Relaxed structures: LaIrCoO6

Hydrostatic pressure was applied to LaIrCoO6. The atoms and the lattice relaxed at each pressure.

LaIrCoO6 (P312), spin-polarized, relaxed in PBEsol (Quantum ESPRESSO):
{"group": "P312", "cell": {"a": 5.045, "c": 5.118}, "sites": [["Co", "1d", "1/3", "2/3", 0.5], ["Ir", "1f", "2/3", "1/3", 0.5], ["La", "1a", 0, 0, 0], ["O", "6l", 0.0115, 0.3775, 0.7042]]}

LaIrCoO6 (P312), spin-polarized, relaxed in GAM (VASP):
{"group": "P312", "cell": {"a": 5.136, "c": 5.188}, "sites": [["Co", "1d", "1/3", "2/3", 0.5], ["Ir", "1f", "2/3", "1/3", 0.5], ["La", "1a", 0, 0, 0], ["O", "6l", 0.005, 0.374, 0.7033]]}

LaIrCoO6 (P312), at 2 GPa, spin-polarized, relaxed in PBEsol (Quantum ESPRESSO):
{"group": "P312", "cell": {"a": 5.032, "c": 5.078}, "sites": [["Co", "1d", "1/3", "2/3", 0.5], ["Ir", "1f", "2/3", "1/3", 0.5], ["La", "1a", 0, 0, 0], ["O", "6l", 0.0118, 0.3784, 0.7057]]}

LaIrCoO6 (P312), at 2 GPa, spin-polarized, relaxed in r2SCAN (VASP):
{"group": "P312", "cell": {"a": 5.045, "c": 5.15}, "sites": [["Co", "1d", "1/3", "2/3", 0.5], ["Ir", "1f", "2/3", "1/3", 0.5], ["La", "1a", 0, 0, 0], ["O", "6l", 0.0093, 0.376, 0.7047]]}

LaIrCoO6 (P312), at 4 GPa, spin-polarized, relaxed in PBEsol (Quantum ESPRESSO):
{"group": "P312", "cell": {"a": 5.02, "c": 5.039}, "sites": [["Co", "1d", "1/3", "2/3", 0.5], ["Ir", "1f", "2/3", "1/3", 0.5], ["La", "1a", 0, 0, 0], ["O", "6l", 0.0122, 0.3794, 0.7074]]}

LaIrCoO6 (P312), at 4 GPa, spin-polarized, relaxed in r2SCAN (VASP):
{"group": "P312", "cell": {"a": 5.032, "c": 5.116}, "sites": [["Co", "1d", "1/3", "2/3", 0.5], ["Ir", "1f", "2/3", "1/3", 0.5], ["La", "1a", 0, 0, 0], ["O", "6l", 0.0097, 0.3766, 0.706]]}

LaIrCoO6 (P312), at 8 GPa, spin-polarized, relaxed in PBEsol (Quantum ESPRESSO):
{"group": "P312", "cell": {"a": 5.0, "c": 4.955}, "sites": [["Co", "1d", "1/3", "2/3", 0.5], ["Ir", "1f", "2/3", "1/3", 0.5], ["La", "1a", 0, 0, 0], ["O", "6l", 0.0127, 0.3817, 0.7109]]}

LaIrCoO6 (P312), at 8 GPa, spin-polarized, relaxed in GAM (VASP):
{"group": "P312", "cell": {"a": 5.072, "c": 5.034}, "sites": [["Co", "1d", "1/3", "2/3", 0.5], ["Ir", "1f", "2/3", "1/3", 0.5], ["La", "1a", 0, 0, 0], ["O", "6l", 0.0067, 0.3764, 0.7088]]}

LaIrCoO6 (P312), at 8 GPa, spin-polarized, relaxed in r2SCAN (VASP):
{"group": "P312", "cell": {"a": 5.008, "c": 5.048}, "sites": [["Co", "1d", "1/3", "2/3", 0.5], ["Ir", "1f", "2/3", "1/3", 0.5], ["La", "1a", 0, 0, 0], ["O", "6l", 0.0104, 0.3779, 0.7087]]}
